Relaxed structures: Al7As4Sb3

In Al7As4Sb3, every Al atom was replaced by Ga or In. Each began in the structure of Al7As4Sb3, and the atoms and the lattice relaxed within its symmetry.

Al7As4Sb3 (R3m), relaxed in r2SCAN (our DFT code):
{"group": "R3m", "cell": {"a": 4.166, "c": 71.581}, "sites": [["Al", "3a", 0, 0, 0.0034], ["Al", "3a", 0, 0, 0.1384], ["Al", "3a", 0, 0, 0.2856], ["Al", "3a", 0, 0, 0.4268], ["Al", "3a", 0, 0, 0.574], ["Al", "3a", 0, 0, 0.7151], ["Al", "3a", 0, 0, 0.8562], ["As", "3a", 0, 0, 0.104], ["As", "3a", 0, 0, 0.2512], ["As", "3a", 0, 0, 0.3924], ["As", "3a", 0, 0, 0.6807], ["Sb", "3a", 0, 0, 0.5368], ["Sb", "3a", 0, 0, 0.8191], ["Sb", "3a", 0, 0, 0.9663]]}

Al7As4Sb3 (R3m), relaxed in PBEsol (our DFT code):
{"group": "R3m", "cell": {"a": 4.158, "c": 71.432}, "sites": [["Al", "3a", 0, 0, 0.0035], ["Al", "3a", 0, 0, 0.1384], ["Al", "3a", 0, 0, 0.2856], ["Al", "3a", 0, 0, 0.4268], ["Al", "3a", 0, 0, 0.574], ["Al", "3a", 0, 0, 0.7151], ["Al", "3a", 0, 0, 0.8562], ["As", "3a", 0, 0, 0.104], ["As", "3a", 0, 0, 0.2512], ["As", "3a", 0, 0, 0.3923], ["As", "3a", 0, 0, 0.6806], ["Sb", "3a", 0, 0, 0.5368], ["Sb", "3a", 0, 0, 0.8191], ["Sb", "3a", 0, 0, 0.9663]]}

Al7As4Sb3 (R3m), relaxed in GAM (VASP):
{"group": "R3m", "cell": {"a": 4.235, "c": 72.706}, "sites": [["Al", "3a", 0, 0, 0.1438], ["Al", "3a", 0, 0, 0.2849], ["Al", "3a", 0, 0, 0.4261], ["Al", "3a", 0, 0, 0.5731], ["Al", "3a", 0, 0, 0.7144], ["Al", "3a", 0, 0, 0.8614], ["Al", "3a", 0, 0, 0.9967], ["As", "3a", 0, 0, 0.3193], ["As", "3a", 0, 0, 0.6075], ["As", "3a", 0, 0, 0.7488], ["As", "3a", 0, 0, 0.8957], ["Sb", "3a", 0, 0, 0.0339], ["Sb", "3a", 0, 0, 0.1809], ["Sb", "3a", 0, 0, 0.4634]]}

Ga7As4Sb3 (R3m), relaxed in PBEsol (our DFT code):
{"group": "R3m", "cell": {"a": 4.146, "c": 71.012}, "sites": [["As", "3a", 0, 0, 0.1043], ["As", "3a", 0, 0, 0.2512], ["As", "3a", 0, 0, 0.3923], ["As", "3a", 0, 0, 0.6805], ["Ga", "3a", 0, 0, 0.0033], ["Ga", "3a", 0, 0, 0.1386], ["Ga", "3a", 0, 0, 0.2857], ["Ga", "3a", 0, 0, 0.4269], ["Ga", "3a", 0, 0, 0.574], ["Ga", "3a", 0, 0, 0.7152], ["Ga", "3a", 0, 0, 0.8562], ["Sb", "3a", 0, 0, 0.5366], ["Sb", "3a", 0, 0, 0.8192], ["Sb", "3a", 0, 0, 0.966]]}

Ga7As4Sb3 (R3m), relaxed in GAM (VASP):
{"group": "R3m", "cell": {"a": 4.281, "c": 73.298}, "sites": [["As", "3a", 0, 0, 0.3195], ["As", "3a", 0, 0, 0.6075], ["As", "3a", 0, 0, 0.7486], ["As", "3a", 0, 0, 0.8955], ["Ga", "3a", 0, 0, 0.1437], ["Ga", "3a", 0, 0, 0.2849], ["Ga", "3a", 0, 0, 0.4262], ["Ga", "3a", 0, 0, 0.5731], ["Ga", "3a", 0, 0, 0.7141], ["Ga", "3a", 0, 0, 0.8612], ["Ga", "3a", 0, 0, 0.9969], ["Sb", "3a", 0, 0, 0.0342], ["Sb", "3a", 0, 0, 0.1809], ["Sb", "3a", 0, 0, 0.4636]]}

In7As4Sb3 (R3m), relaxed in PBEsol (our DFT code):
{"group": "R3m", "cell": {"a": 4.439, "c": 76.067}, "sites": [["As", "3a", 0, 0, 0.3197], ["As", "3a", 0, 0, 0.6077], ["As", "3a", 0, 0, 0.7489], ["As", "3a", 0, 0, 0.8958], ["In", "3a", 0, 0, 0.1438], ["In", "3a", 0, 0, 0.2849], ["In", "3a", 0, 0, 0.4261], ["In", "3a", 0, 0, 0.573], ["In", "3a", 0, 0, 0.7143], ["In", "3a", 0, 0, 0.8612], ["In", "3a", 0, 0, 0.9968], ["Sb", "3a", 0, 0, 0.0339], ["Sb", "3a", 0, 0, 0.1806], ["Sb", "3a", 0, 0, 0.4633]]}

In7As4Sb3 (R3m), relaxed in GAM (VASP):
{"group": "R3m", "cell": {"a": 4.594, "c": 78.673}, "sites": [["As", "3a", 0, 0, 0.3196], ["As", "3a", 0, 0, 0.6075], ["As", "3a", 0, 0, 0.7489], ["As", "3a", 0, 0, 0.8954], ["In", "3a", 0, 0, 0.1437], ["In", "3a", 0, 0, 0.285], ["In", "3a", 0, 0, 0.4263], ["In", "3a", 0, 0, 0.5729], ["In", "3a", 0, 0, 0.7143], ["In", "3a", 0, 0, 0.8609], ["In", "3a", 0, 0, 0.9971], ["Sb", "3a", 0, 0, 0.0343], ["Sb", "3a", 0, 0, 0.1806], ["Sb", "3a", 0, 0, 0.4635]]}

Ga7As4Sb3 (R3m), held on the lattice of Al7As4Sb3, relaxed in r2SCAN (our DFT code):
{"group": "R3m", "cell": {"a": 4.166, "c": 71.582}, "sites": [["As", "3a", 0, 0, 0.3194], ["As", "3a", 0, 0, 0.6075], ["As", "3a", 0, 0, 0.7488], ["As", "3a", 0, 0, 0.8955], ["Ga", "3a", 0, 0, 0.1438], ["Ga", "3a", 0, 0, 0.2849], ["Ga", "3a", 0, 0, 0.4262], ["Ga", "3a", 0, 0, 0.573], ["Ga", "3a", 0, 0, 0.7144], ["Ga", "3a", 0, 0, 0.8611], ["Ga", "3a", 0, 0, 0.9969], ["Sb", "3a", 0, 0, 0.0341], ["Sb", "3a", 0, 0, 0.1808], ["Sb", "3a", 0, 0, 0.4635]]}

Ga7As4Sb3 (R3m), held on the lattice of Al7As4Sb3, relaxed in PBEsol (our DFT code):
{"group": "R3m", "cell": {"a": 4.158, "c": 71.432}, "sites": [["As", "3a", 0, 0, 0.3195], ["As", "3a", 0, 0, 0.6076], ["As", "3a", 0, 0, 0.7488], ["As", "3a", 0, 0, 0.8957], ["Ga", "3a", 0, 0, 0.1439], ["Ga", "3a", 0, 0, 0.2849], ["Ga", "3a", 0, 0, 0.426], ["Ga", "3a", 0, 0, 0.5731], ["Ga", "3a", 0, 0, 0.7143], ["Ga", "3a", 0, 0, 0.8614], ["Ga", "3a", 0, 0, 0.9968], ["Sb", "3a", 0, 0, 0.034], ["Sb", "3a", 0, 0, 0.1808], ["Sb", "3a", 0, 0, 0.4634]]}

Ga7As4Sb3 (R3m), held on the lattice of Al7As4Sb3, relaxed in GAM (VASP):
{"group": "R3m", "cell": {"a": 4.235, "c": 72.707}, "sites": [["As", "3a", 0, 0, 0.1046], ["As", "3a", 0, 0, 0.2512], ["As", "3a", 0, 0, 0.3924], ["As", "3a", 0, 0, 0.6804], ["Ga", "3a", 0, 0, 0.003], ["Ga", "3a", 0, 0, 0.139], ["Ga", "3a", 0, 0, 0.2857], ["Ga", "3a", 0, 0, 0.4269], ["Ga", "3a", 0, 0, 0.5737], ["Ga", "3a", 0, 0, 0.7149], ["Ga", "3a", 0, 0, 0.8563], ["Sb", "3a", 0, 0, 0.5365], ["Sb", "3a", 0, 0, 0.8193], ["Sb", "3a", 0, 0, 0.9658]]}
